Magnetic moments of Ca5Co2Cd (I4/mcm)

The starting structure is that of Ca5Cu2Cd (I4/mcm), with Cu replaced by Co.

Method
VASP relaxed the atoms and the lattice in PBE, with PBE PAW potentials (Ca_pv, Co, Cd), a 520 eV cutoff, Gaussian smearing of 0.1 eV and 5×5×5 k-points along the computed cell's own vectors. The spins are collinear and spin–orbit coupling is left out, so no moment has an orbital part. An atom's moment is the part within a sphere round it, so the atoms' moments needn't add up to the cell's. In a test, such moments on V to Ni lay typically 0.2 to 0.4 μB from measured ordered moments. In a test, a search of spin orders like the one below ended with antiparallel spins for three in four known antiferromagnets, and with parallel ones for seven in eight ferromagnets.

Computing times, on virtual CPUs of a shared Intel Xeon server
Method | k-points | Work | Runs | Total CPU time
PBE (VASP) | 5×5×5 | 1 cell of 16 atoms, relaxed | 4 | 4.4 h
A total includes any relaxation, mostly from another method's geometry, and further runs for band edges, spin states, other properties or references, whose cells and meshes can differ.

The PBE formation energy is against the pure elements, each relaxed by the same method, and has no fitted corrections. In a test on known compounds, such values lay typically 0.05 eV per atom from measured enthalpies, and over 0.18 in one case of ten. It doesn't show whether the crystal is stable against other compounds.

Results
Net spin moment of the 16-atom cell: PBE gives 4.02 μB
Formation energy: PBE gives 0.000 eV/atom
Volume: PBE gives 28.10 Å³ per atom

In PBE the state given has parallel spins, and no gap or one of under 0.1 eV. Its spins started with sizes of 2.5 μB on Co. The crystal was first relaxed from a start with parallel spins, and two other patterns of signs were then tried at that geometry. The first state is the one given. The nearest other had antiparallel spins that cancel, and lay 16 meV per atom of Co above it. An order that wasn't tried may lie lower. The relaxation kept the symmetry of the atoms and their starting spins. Any distortions of under 0.02 Å were then averaged out.

Structure
The crystal is tetragonal, I4/mcm (No. 140), with a = 7.746 Å, c = 14.988 Å. These and the sites are of the conventional cell, and the computed one has 16 atoms.

Element | Site | Position | Spin moment in PBE (μB)
Ca | 16l | 0.1702, 0.3298, 0.1344 | −0.06
Ca | 4c | 0, 0, 0 | −0.08
Co | 8h | 0.3987, 0.1013, 0 | 1.25
Cd | 4a | 0, 0, 1/4 | 0.03